Relaxed structures: Ba2Al

In Ba2Al, one Al atom in 9 was replaced by Zn, Hg or Pb. All runs used one cell of 27 atoms, in which the atoms and the lattice relaxed.

Ba2Al (I4/mmm), relaxed in r2SCAN (our DFT code):
{"group": "I4/mmm", "cell": {"a": 4.259, "c": 15.055}, "sites": [["Al", "2a", 0, 0, 0], ["Ba", "4e", 0, 0, 0.3747]]}

Ba2Al (I4/mmm), relaxed in PBEsol (our DFT code):
{"group": "I4/mmm", "cell": {"a": 4.16, "c": 14.272}, "sites": [["Al", "2a", 0, 0, 0], ["Ba", "4e", 0, 0, 0.3714]]}

Ba2Al (I4/mmm), relaxed in SOGGA11 (VASP) (doubtful: it relaxed to a cell whose proportions differ from the given one's by over 8%):
{"group": "I4/mmm", "cell": {"a": 4.4, "c": 17.384}, "sites": [["Al", "2a", 0, 0, 0], ["Ba", "4e", 0, 0, 0.3864]]}

Ba2Al (I4/mmm), relaxed in r2SCAN+SOC (our DFT code):
{"group": "I4/mmm", "cell": {"a": 4.258, "c": 15.057}, "sites": [["Al", "2a", 0, 0, 0], ["Ba", "4e", 0, 0, 0.3747]]}

Ba2Al (I4/mmm), relaxed in HSE06 (our DFT code):
{"group": "I4/mmm", "cell": {"a": 4.248, "c": 15.064}, "sites": [["Al", "2a", 0, 0, 0], ["Ba", "4e", 0, 0, 0.3743]]}

Zn substituting for Al in Ba2Al (I4/mmm), 1 in 9, relaxed in r2SCAN (our DFT code):
{"group": "I4/mmm", "cell": {"a": 12.727, "c": 15.141}, "sites": [["Al", "8h", 0.1691, 0.1691, 0.5], ["Al", "8i", 0, 0.3324, 0], ["Ba", "4e", 0, 0, 0.377], ["Ba", "16m", 0.1653, 0.1653, 0.1249], ["Ba", "16n", 0, 0.3328, 0.3743], ["Zn", "2a", 0, 0, 0]]}

Zn substituting for Al in Ba2Al (I4/mmm), 1 in 9, relaxed in PBEsol (our DFT code):
{"group": "I4/mmm", "cell": {"a": 12.438, "c": 14.396}, "sites": [["Al", "8h", 0.169, 0.169, 0.5], ["Al", "8i", 0, "1/3", 0], ["Ba", "4e", 0, 0, 0.3745], ["Ba", "16m", 0.1653, 0.1653, 0.128], ["Ba", "16n", 0, 0.3326, 0.3711], ["Zn", "2a", 0, 0, 0]]}

Zn substituting for Al in Ba2Al (I4/mmm), 1 in 9, relaxed in SOGGA11 (VASP) (doubtful: it relaxed to a cell whose proportions differ from the given one's by over 8%):
{"group": "I4/mmm", "cell": {"a": 13.175, "c": 17.239}, "sites": [["Al", "8h", 0.168, 0.168, 0.5], ["Al", "8i", 0, 0.3303, 0], ["Ba", "4e", 0, 0, 0.3857], ["Ba", "16m", 0.1657, 0.1657, 0.114], ["Ba", "16n", 0, 0.3337, 0.3857], ["Zn", "2a", 0, 0, 0]]}

Zn substituting for Al in Ba2Al (I4/mmm), 1 in 9, relaxed in r2SCAN+SOC (our DFT code):
{"group": "I4/mmm", "cell": {"a": 12.724, "c": 15.14}, "sites": [["Al", "8h", 0.1691, 0.1691, 0.5], ["Al", "8i", 0, 0.3325, 0], ["Ba", "4e", 0, 0, 0.377], ["Ba", "16m", 0.1653, 0.1653, 0.1249], ["Ba", "16n", 0, 0.3328, 0.3743], ["Zn", "2a", 0, 0, 0]]}

Zn substituting for Al in Ba2Al (I4/mmm), 1 in 9, relaxed in HSE06 (our DFT code):
{"group": "I4/mmm", "cell": {"a": 12.713, "c": 15.141}, "sites": [["Al", "8h", 0.1685, 0.1685, 0.5], ["Al", "8i", 0, 0.3321, 0], ["Ba", "4e", 0, 0, 0.3758], ["Ba", "16m", 0.1665, 0.1665, 0.1257], ["Ba", "16n", 0, 0.333, 0.3741], ["Zn", "2a", 0, 0, 0]]}

Hg substituting for Al in Ba2Al (I4/mmm), 1 in 9, relaxed in r2SCAN (our DFT code):
{"group": "I4/mmm", "cell": {"a": 12.751, "c": 15.164}, "sites": [["Al", "8h", 0.1681, 0.1681, 0.5], ["Al", "8i", 0, 0.3335, 0], ["Ba", "4e", 0, 0, 0.3764], ["Ba", "16m", 0.1668, 0.1668, 0.1253], ["Ba", "16n", 0, 0.3326, 0.3745], ["Hg", "2a", 0, 0, 0]]}

Hg substituting for Al in Ba2Al (I4/mmm), 1 in 9, relaxed in PBEsol (our DFT code):
{"group": "I4/mmm", "cell": {"a": 12.467, "c": 14.437}, "sites": [["Al", "8h", 0.1677, 0.1677, 0.5], ["Al", "8i", 0, 0.3345, 0], ["Ba", "4e", 0, 0, 0.3737], ["Ba", "16m", 0.167, 0.167, 0.1285], ["Ba", "16n", 0, 0.3325, 0.3714], ["Hg", "2a", 0, 0, 0]]}

Hg substituting for Al in Ba2Al (I4/mmm), 1 in 9, relaxed in SOGGA11 (VASP) (doubtful: it relaxed to a cell whose proportions differ from the given one's by over 8%):
{"group": "I4/mmm", "cell": {"a": 13.184, "c": 17.267}, "sites": [["Al", "8h", 0.1676, 0.1676, 0.5], ["Al", "8i", 0, 0.3319, 0], ["Ba", "4e", 0, 0, 0.3858], ["Ba", "16m", 0.1662, 0.1662, 0.1141], ["Ba", "16n", 0, 0.3335, 0.3859], ["Hg", "2a", 0, 0, 0]]}

Hg substituting for Al in Ba2Al (I4/mmm), 1 in 9, relaxed in r2SCAN+SOC (our DFT code):
{"group": "I4/mmm", "cell": {"a": 12.741, "c": 15.167}, "sites": [["Al", "8h", 0.1683, 0.1683, 0.5], ["Al", "8i", 0, 0.3344, 0], ["Ba", "4e", 0, 0, 0.3767], ["Ba", "16m", 0.1663, 0.1663, 0.125], ["Ba", "16n", 0, 0.3324, 0.3743], ["Hg", "2a", 0, 0, 0]]}

Hg substituting for Al in Ba2Al (I4/mmm), 1 in 9, relaxed in HSE06 (our DFT code):
{"group": "I4/mmm", "cell": {"a": 12.734, "c": 15.16}, "sites": [["Al", "8h", 0.1675, 0.1675, 0.5], ["Al", "8i", 0, 0.3338, 0], ["Ba", "4e", 0, 0, 0.3753], ["Ba", "16m", 0.1677, 0.1677, 0.1259], ["Ba", "16n", 0, 0.3327, 0.3742], ["Hg", "2a", 0, 0, 0]]}

Pb substituting for Al in Ba2Al (I4/mmm), 1 in 9, relaxed in r2SCAN (our DFT code):
{"group": "I4/mmm", "cell": {"a": 12.82, "c": 15.15}, "sites": [["Al", "8h", 0.163, 0.163, 0.5], ["Al", "8i", 0, 0.3419, 0], ["Ba", "4e", 0, 0, 0.3733], ["Ba", "16m", 0.1691, 0.1691, 0.124], ["Ba", "16n", 0, 0.3315, 0.3745], ["Pb", "2a", 0, 0, 0]]}

Pb substituting for Al in Ba2Al (I4/mmm), 1 in 9, relaxed in PBEsol (our DFT code):
{"group": "I4/mmm", "cell": {"a": 12.548, "c": 14.277}, "sites": [["Al", "8h", 0.1628, 0.1628, 0.5], ["Al", "8i", 0, 0.3381, 0], ["Ba", "4e", 0, 0, 0.3685], ["Ba", "16m", 0.1697, 0.1697, 0.1284], ["Ba", "16n", 0, 0.3324, 0.3714], ["Pb", "2a", 0, 0, 0]]}

Pb substituting for Al in Ba2Al (I4/mmm), 1 in 9, relaxed in SOGGA11 (VASP) (doubtful: it relaxed to a cell whose proportions differ from the given one's by over 8%):
{"group": "I4/mmm", "cell": {"a": 13.222, "c": 17.439}, "sites": [["Al", "8h", 0.1654, 0.1654, 0.5], ["Al", "8i", 0, 0.3455, 0], ["Ba", "4e", 0, 0, 0.3873], ["Ba", "16m", 0.1665, 0.1665, 0.1126], ["Ba", "16n", 0, 0.3309, 0.3853], ["Pb", "2a", 0, 0, 0]]}

Pb substituting for Al in Ba2Al (I4/mmm), 1 in 9, relaxed in r2SCAN+SOC (our DFT code):
{"group": "I4/mmm", "cell": {"a": 12.81, "c": 15.169}, "sites": [["Al", "8h", 0.1634, 0.1634, 0.5], ["Al", "8i", 0, 0.3418, 0], ["Ba", "4e", 0, 0, 0.3737], ["Ba", "16m", 0.1689, 0.1689, 0.1239], ["Ba", "16n", 0, 0.3313, 0.3744], ["Pb", "2a", 0, 0, 0]]}

Pb substituting for Al in Ba2Al (I4/mmm), 1 in 9, relaxed in HSE06 (our DFT code):
{"group": "I4/mmm", "cell": {"a": 12.785, "c": 15.179}, "sites": [["Al", "8h", 0.1622, 0.1622, 0.5], ["Al", "8i", 0, 0.344, 0], ["Ba", "4e", 0, 0, 0.373], ["Ba", "16m", 0.1694, 0.1694, 0.1243], ["Ba", "16n", 0, 0.3312, 0.3739], ["Pb", "2a", 0, 0, 0]]}
